Tetragonal RhCo2Ru2Al5 from first principles

This crystal was modelled from RhCo2Ni2Al5 (P4/mmm; itself made from NiAl by substitution) by replacing Ni by Ru.

How was it computed?
Structure relaxed by r2SCAN in our DFT code. Relaxed separately: the hybrid HSE06 (our DFT code) and PBEsol (our DFT code).

Computing times, on virtual CPUs of a shared AMD EPYC server
Method | k-points | One run
r2SCAN (our DFT code) | 10×10×2 | 41 s on 1 CPU
PBEsol (our DFT code) | 10×10×2 | 21 s on 1 CPU
LAK (VASP) | 10×10×2 | not given
TM (VASP) | 10×10×2 | not given
HSE06 (our DFT code) | 10×10×2 | 36 s on 4 CPUs
PBEsol+DMFT (w2dynamics) | 12×12×2 | not given
One run is the wall time to compute the 10-atom cell from scratch, at fixed geometry with those k-points, plus any analysis of its bands, orbitals and charges, which differs between methods. DMFT's k-points and times are for primitive cells, which can have fewer atoms, and one run covers its bands and all the iterations of its loop.

The properties listed below are for a state with no moment on Co. HSE06 tends to make a metal's bands too wide and its moments too large, so a GGA is often nearer to measurement. The density of states is a broadened average over interpolated bands, and can be 20% or more from the value at the Fermi level itself.

What does the calculation predict?
Property | Method and value
Formation energy (eV/atom) | r2SCAN gives −0.733, HSE06 gives −0.791, PBEsol gives −0.713
Volume per atom (Å³) | r2SCAN gives 12.51, HSE06 gives 12.38, PBEsol gives 12.45
Bulk modulus (GPa) | r2SCAN gives 209, HSE06 gives 211, PBEsol gives 206
Density of states at E_F (states/eV per atom) | r2SCAN gives 0.40, HSE06 gives 0.23, PBEsol gives 0.49
Shear modulus (GPa) | r2SCAN gives 126, HSE06 gives 135, PBEsol gives 117

It has no band gap in r2SCAN, and the states at the Fermi level are mainly Ru d and Co d. It has none in HSE06 either. With 14×14×3 k-points in place of 10×10×2, r2SCAN gives a density of states at E_F of 0.44 states/eV per atom. Dynamical mean-field theory (PBEsol+DMFT in w2dynamics; U = 7.3 eV and J = 0.88 eV on Co d; U = 4.5 eV and J = 0.67 eV on Rh d; U = 4.7 eV and J = 0.62 eV on Ru d) describes the paramagnet at 600 K. Such results depend on U and J. The paramagnet is a Fermi liquid. It has a mass enhancement of 1.2 and no large unscreened d moment.

What is known of its stability?
At 0 K, PBEsol finds no imaginary vibration at the zone centre.

Where are the atoms?
The crystal is tetragonal (P4/mmm). Its primitive cell in extended XYZ format, in Å:
10
Lattice="2.9247 0 0 0 2.9247 0 0 0 14.6232" pbc="T T T"
Al 1.462 1.462 0
Al 1.462 1.462 2.993
Al 1.462 1.462 5.785
Al 1.462 1.462 8.838
Al 1.462 1.462 11.63
Co 0 0 4.433
Co 0 0 10.19
Ru 0 0 13.095
Ru 0 0 1.529
Rh 0 0 7.312